Relaxed structures: ThOs2

In ThOs2, one Os atom in 16 was replaced by Fe, Cu or Pt. All runs used one cell of 24 atoms, in which the atoms and the lattice relaxed.

ThOs2 (Fd-3m), relaxed in r2SCAN+rVV10:
{"group": "Fd-3m", "origin": 2, "cell": {"a": 7.669}, "sites": [["Os", "16d", 0, 0, 0.5], ["Th", "8a", 0.125, 0.125, 0.125]]}

ThOs2 (Fd-3m), relaxed in HSE06:
{"group": "Fd-3m", "origin": 2, "cell": {"a": 7.666}, "sites": [["Os", "16d", 0, 0, 0.5], ["Th", "8a", 0.125, 0.125, 0.125]]}

Fe substituting for Os in ThOs2 (Fd-3m), 1 in 16, spin-polarized, relaxed in r2SCAN:
{"group": "R-3m", "cell": {"a": 10.934, "c": 13.144}, "sites": [["Fe", "3b", 0, 0, 0.5], ["Os", "9d", 0, 0.5, 0.5], ["Os", "18f", 0, 0.2482, 0], ["Os", "18h", 0.0832, 0.1664, 0.6626], ["Th", "6c", 0, 0, 0.1267], ["Th", "18h", 0.0011, 0.5006, 0.8757]]}

Fe substituting for Os in ThOs2 (Fd-3m), 1 in 16, spin-polarized, relaxed in PBEsol:
{"group": "R-3m", "cell": {"a": 10.816, "c": 13.09}, "sites": [["Fe", "3b", 0, 0, 0.5], ["Os", "9d", 0, 0.5, 0.5], ["Os", "18f", 0, 0.2489, 0], ["Os", "18h", 0.0829, 0.1658, 0.6626], ["Th", "6c", 0, 0, 0.1269], ["Th", "18h", 0.0002, 0.5001, 0.1244]]}

Fe substituting for Os in ThOs2 (Fd-3m), 1 in 16, spin-polarized, relaxed in r2SCAN+rVV10:
{"group": "R-3m", "cell": {"a": 10.895, "c": 13.099}, "sites": [["Fe", "3b", 0, 0, 0.5], ["Os", "9d", 0, 0.5, 0.5], ["Os", "18f", 0, 0.2482, 0], ["Os", "18h", 0.0832, 0.1664, 0.6625], ["Th", "6c", 0, 0, 0.1268], ["Th", "18h", 0.0012, 0.5006, 0.8758]]}

Fe substituting for Os in ThOs2 (Fd-3m), 1 in 16, spin-polarized, relaxed in HSE06:
{"group": "R-3m", "cell": {"a": 10.904, "c": 13.103}, "sites": [["Fe", "3b", 0, 0, 0.5], ["Os", "9d", 0, 0.5, 0.5], ["Os", "18f", 0, 0.2469, 0], ["Os", "18h", 0.0834, 0.1668, 0.663], ["Th", "6c", 0, 0, 0.1269], ["Th", "18h", 0.0019, 0.501, 0.8762]]}

Cu substituting for Os in ThOs2 (Fd-3m), 1 in 16, relaxed in r2SCAN:
{"group": "R-3m", "cell": {"a": 10.818, "c": 13.406}, "sites": [["Cu", "3b", 0, 0, 0.5], ["Os", "9d", 0, 0.5, 0.5], ["Os", "18f", 0, 0.2491, 0], ["Os", "18h", 0.0823, 0.1647, 0.6655], ["Th", "6c", 0, 0, 0.1242], ["Th", "18h", 0.0009, 0.5005, 0.1239]]}

Cu substituting for Os in ThOs2 (Fd-3m), 1 in 16, relaxed in PBEsol:
{"group": "R-3m", "cell": {"a": 10.758, "c": 13.252}, "sites": [["Cu", "3b", 0, 0, 0.5], ["Os", "9d", 0, 0.5, 0.5], ["Os", "18f", 0, 0.2492, 0], ["Os", "18h", 0.0824, 0.1648, 0.6656], ["Th", "6c", 0, 0, 0.1247], ["Th", "18h", 0.001, 0.5005, 0.1241]]}

Cu substituting for Os in ThOs2 (Fd-3m), 1 in 16, relaxed in r2SCAN+rVV10:
{"group": "R-3m", "cell": {"a": 10.787, "c": 13.348}, "sites": [["Cu", "3b", 0, 0, 0.5], ["Os", "9d", 0, 0.5, 0.5], ["Os", "18f", 0, 0.2491, 0], ["Os", "18h", 0.0824, 0.1647, 0.6654], ["Th", "6c", 0, 0, 0.1244], ["Th", "18h", 0.001, 0.5005, 0.1239]]}

Cu substituting for Os in ThOs2 (Fd-3m), 1 in 16, relaxed in HSE06:
{"group": "R-3m", "cell": {"a": 10.733, "c": 13.49}, "sites": [["Cu", "3b", 0, 0, 0.5], ["Os", "9d", 0, 0.5, 0.5], ["Os", "18f", 0, 0.2492, 0], ["Os", "18h", 0.0824, 0.1647, 0.6659], ["Th", "6c", 0, 0, 0.123], ["Th", "18h", 0.0004, 0.5002, 0.1232]]}

Pt substituting for Os in ThOs2 (Fd-3m), 1 in 16, relaxed in r2SCAN:
{"group": "R-3m", "cell": {"a": 10.777, "c": 13.619}, "sites": [["Os", "9d", 0, 0.5, 0.5], ["Os", "18f", 0, 0.2496, 0], ["Os", "18h", 0.0833, 0.1666, 0.6681], ["Pt", "3b", 0, 0, 0.5], ["Th", "6c", 0, 0, 0.1239], ["Th", "18h", 0.0001, 0.5001, 0.8761]]}

Pt substituting for Os in ThOs2 (Fd-3m), 1 in 16, relaxed in PBEsol:
{"group": "R-3m", "cell": {"a": 10.728, "c": 13.437}, "sites": [["Os", "9d", 0, 0.5, 0.5], ["Os", "18f", 0, 0.2497, 0], ["Os", "18h", 0.0833, 0.1666, 0.6682], ["Pt", "3b", 0, 0, 0.5], ["Th", "6c", 0, 0, 0.1243], ["Th", "18h", 0.0001, 0.5001, 0.1244]]}

Pt substituting for Os in ThOs2 (Fd-3m), 1 in 16, relaxed in r2SCAN+rVV10:
{"group": "R-3m", "cell": {"a": 10.747, "c": 13.556}, "sites": [["Os", "9d", 0, 0.5, 0.5], ["Os", "18f", 0, 0.2497, 0], ["Os", "18h", 0.0833, 0.1666, 0.668], ["Pt", "3b", 0, 0, 0.5], ["Th", "6c", 0, 0, 0.124], ["Th", "18h", 0.0001, 0.5, 0.876]]}

Pt substituting for Os in ThOs2 (Fd-3m), 1 in 16, relaxed in HSE06:
{"group": "R-3m", "cell": {"a": 10.678, "c": 13.727}, "sites": [["Os", "9d", 0, 0.5, 0.5], ["Os", "18f", 0, 0.2495, 0], ["Os", "18h", 0.0835, 0.1669, 0.6675], ["Pt", "3b", 0, 0, 0.5], ["Th", "6c", 0, 0, 0.1233], ["Th", "18h", 0.0004, 0.5002, 0.8771]]}
